Relaxed structures: Ti2RuAl

In Ti2RuAl, every Ru atom was replaced by Cu, Ir or Pt. Each began in the structure of Ti2RuAl, and the atoms and the lattice relaxed within its symmetry.

Ti2IrAl (P4/mmm), unstable to distortion according to a learned potential, relaxed in r2SCAN:
{"group": "P4/mmm", "cell": {"a": 3.275, "c": 5.741}, "sites": [["Al", "1c", 0.5, 0.5, 0], ["Ir", "1d", 0.5, 0.5, 0.5], ["Ti", "2g", 0, 0, 0.2597]]}

Ti2PtAl (P4/mmm), unstable to distortion according to a learned potential, relaxed in r2SCAN:
{"group": "P4/mmm", "cell": {"a": 3.378, "c": 5.551}, "sites": [["Al", "1c", 0.5, 0.5, 0], ["Pt", "1d", 0.5, 0.5, 0.5], ["Ti", "2g", 0, 0, 0.254]]}
